Relaxed structures: HfZr2TiO8

In HfZr2TiO8, every Ti atom was replaced by Si or Ge. Each began in the structure of HfZr2TiO8, and the atoms and the lattice relaxed within its symmetry.

HfZr2TiO8 (Pmm2), unstable to distortion according to a learned potential, relaxed in PBEsol (Quantum ESPRESSO):
{"group": "Pmm2", "cell": {"a": 3.523, "b": 3.524, "c": 10.297}, "sites": [["Hf", "1a", 0, 0, 0.5044], ["O", "1b", 0, 0.5, 0.0961], ["O", "1b", 0, 0.5, 0.3512], ["O", "1b", 0, 0.5, 0.6009], ["O", "1b", 0, 0.5, 0.8367], ["O", "1c", 0.5, 0, 0.1503], ["O", "1c", 0.5, 0, 0.406], ["O", "1c", 0.5, 0, 0.6617], ["O", "1c", 0.5, 0, 0.8972], ["Ti", "1d", 0.5, 0.5, 0.7492], ["Zr", "1a", 0, 0, 0.9957], ["Zr", "1d", 0.5, 0.5, 0.2507]]}

HfZr2GeO8 (Pmm2), unstable to distortion according to a learned potential, relaxed in PBEsol (Quantum ESPRESSO):
{"group": "Pmm2", "cell": {"a": 3.504, "b": 3.514, "c": 10.501}, "sites": [["Ge", "1d", 0.5, 0.5, 0.7485], ["Hf", "1a", 0, 0, 0.5015], ["O", "1b", 0, 0.5, 0.0952], ["O", "1b", 0, 0.5, 0.3479], ["O", "1b", 0, 0.5, 0.5938], ["O", "1b", 0, 0.5, 0.8329], ["O", "1c", 0.5, 0, 0.154], ["O", "1c", 0.5, 0, 0.4071], ["O", "1c", 0.5, 0, 0.6652], ["O", "1c", 0.5, 0, 0.9046], ["Zr", "1a", 0, 0, 0.9988], ["Zr", "1d", 0.5, 0.5, 0.2505]]}

HfZr2SiO8 (Pmm2), held on the lattice of HfZr2TiO8, relaxed in PBEsol (Quantum ESPRESSO):
{"group": "Pmm2", "cell": {"a": 3.523, "b": 3.524, "c": 10.297}, "sites": [["Hf", "1a", 0, 0, 0.5038], ["O", "1b", 0, 0.5, 0.0941], ["O", "1b", 0, 0.5, 0.349], ["O", "1b", 0, 0.5, 0.597], ["O", "1b", 0, 0.5, 0.8277], ["O", "1c", 0.5, 0, 0.1525], ["O", "1c", 0.5, 0, 0.4083], ["O", "1c", 0.5, 0, 0.6707], ["O", "1c", 0.5, 0, 0.9013], ["Si", "1d", 0.5, 0.5, 0.7488], ["Zr", "1a", 0, 0, 0.9962], ["Zr", "1d", 0.5, 0.5, 0.2506]]}
